Relaxed structures: Ag3GeS4

Films of Ag3GeS4 were cut with (010) or (110) faces. Each has the bulk's composition, and bare surfaces. Indices refer to the conventional cell of the ordered crystal (Pmn21). The in-plane lattice was held at the bulk's, and all atoms relaxed.

The (010) surface of Ag3GeS4 (Pmn21), 13.6 Å film, relaxed in r2SCAN:
32
Lattice="6.6607 0 0 0 7.7924 0 0 0 24.2883" pbc="T T F"
S 4.048 1.74 6.203
S 4.048 6.052 6.203
Ag 6.273 2.106 7.12
Ag 6.273 5.686 7.12
S 1.018 0 7.19
Ge 3.286 0 7.354
Ag 3.86 3.896 7.493
S 1.08 3.896 7.952
S 4.081 0 9.457
Ag 6.633 0 9.563
S 4.594 3.896 9.938
Ge 0.172 3.896 10.022
Ag 3.316 1.931 10.861
Ag 3.316 5.861 10.861
S 0.808 2.006 11
S 0.808 5.786 11
S 4.139 1.89 13.288
S 4.139 5.902 13.288
Ag 6.647 1.965 13.427
Ag 6.647 5.827 13.427
S 1.264 0 14.35
Ge 3.502 0 14.266
Ag 3.303 3.896 14.726
S 0.751 3.896 14.831
S 4.41 0 16.337
Ag 0.53 0 16.796
Ge 6.617 3.896 16.934
S 4.349 3.896 17.098
Ag 2.943 1.79 17.169
Ag 2.943 6.002 17.169
S 0.717 2.156 18.085
S 0.717 5.636 18.085

The (010) surface of Ag3GeS4 (Pmn21), 13.6 Å film, relaxed in PBEsol:
32
Lattice="6.576 0 0 0 7.7004 0 0 0 24.2883" pbc="T T F"
S 4.006 1.729 6.271
S 4.006 5.971 6.271
Ag 6.195 2.09 7.192
Ag 6.195 5.611 7.192
S 0.968 0 7.254
Ge 3.248 0 7.456
Ag 3.828 3.85 7.533
S 1.099 3.85 7.963
S 4.055 0 9.564
Ag 6.554 0 9.582
Ge 0.16 3.85 10.031
S 4.482 3.85 9.953
Ag 3.269 1.916 10.903
Ag 3.269 5.784 10.903
S 0.801 1.948 11.01
S 0.801 5.752 11.01
S 4.089 1.902 13.278
S 4.089 5.798 13.278
Ag 6.557 1.934 13.385
Ag 6.557 5.766 13.385
S 1.194 0 14.336
Ge 3.448 0 14.257
S 0.767 3.85 14.724
Ag 3.266 3.85 14.707
S 4.387 0 16.325
Ag 0.54 0 16.756
Ge 6.536 3.85 16.832
S 4.256 3.85 17.035
Ag 2.907 1.76 17.097
Ag 2.907 5.94 17.097
S 0.718 2.121 18.017
S 0.718 5.579 18.017

The (110) surface of Ag3GeS4 (Pmn21), 10.2 Å film, relaxed in r2SCAN:
32
Lattice="10.3963 0 0 0 6.6607 0 0 0 22.1427" pbc="T T F"
S 7.2 0.656 6.305
Ag 6.405 2.855 7.046
S 4.497 4.428 7.001
Ag 5.054 0.26 7.349
S 10.375 0.626 7.34
S 8.433 4.239 7.799
Ge 8.401 6.503 7.996
Ag 0.084 2.845 8.343
S 3.557 1.394 8.885
Ge 3.725 3.626 8.92
Ag 1.279 0.269 9.363
S 1.659 4.382 9.437
S 7.766 0.613 10
Ag 7.546 3.165 9.977
Ag 5.277 0.166 10.378
S 5.236 4.266 10.433
S 0.95 0.935 11.709
Ag 0.909 3.497 11.764
S 8.816 3.943 12.143
Ag 9.036 6.496 12.165
S 4.527 1.051 12.705
Ag 4.907 3.599 12.78
Ge 2.461 0.296 13.222
S 2.629 4.725 13.257
Ag 6.102 6.175 13.799
Ge 8.181 3.173 14.147
S 8.149 0.909 14.344
Ag 1.132 3.59 14.794
S 6.207 3.957 14.803
S 1.688 1.097 15.142
Ag 10.177 6.185 15.097
S 9.382 3.987 15.838

The (110) surface of Ag3GeS4 (Pmn21), 10.2 Å film, relaxed in PBEsol:
32
Lattice="10.2744 0 0 0 6.576 0 0 0 22.1427" pbc="T T F"
S 7.119 0.666 6.349
S 4.474 4.385 7.031
Ag 6.333 2.815 7.115
Ag 5.021 0.243 7.41
S 10.266 0.64 7.376
S 8.341 4.152 7.828
Ge 8.3 6.427 8.063
Ag 0.074 2.808 8.409
S 3.53 1.328 8.933
Ge 3.698 3.572 8.955
Ag 1.276 0.274 9.373
S 1.621 4.339 9.47
Ag 7.494 3.138 9.979
S 7.653 0.638 10.071
Ag 5.215 0.145 10.407
S 5.23 4.212 10.462
S 0.883 0.924 11.681
Ag 0.898 3.433 11.735
S 8.734 3.926 12.072
Ag 8.894 6.426 12.164
S 4.493 1.051 12.672
Ag 4.837 3.562 12.77
Ge 2.415 0.284 13.187
S 2.583 4.616 13.21
Ag 6.039 6.096 13.734
Ge 8.088 3.139 14.08
S 8.047 0.864 14.314
Ag 1.092 3.531 14.732
S 6.121 3.928 14.767
Ag 10.054 6.103 15.028
S 1.639 1.097 15.111
S 9.269 3.954 15.793
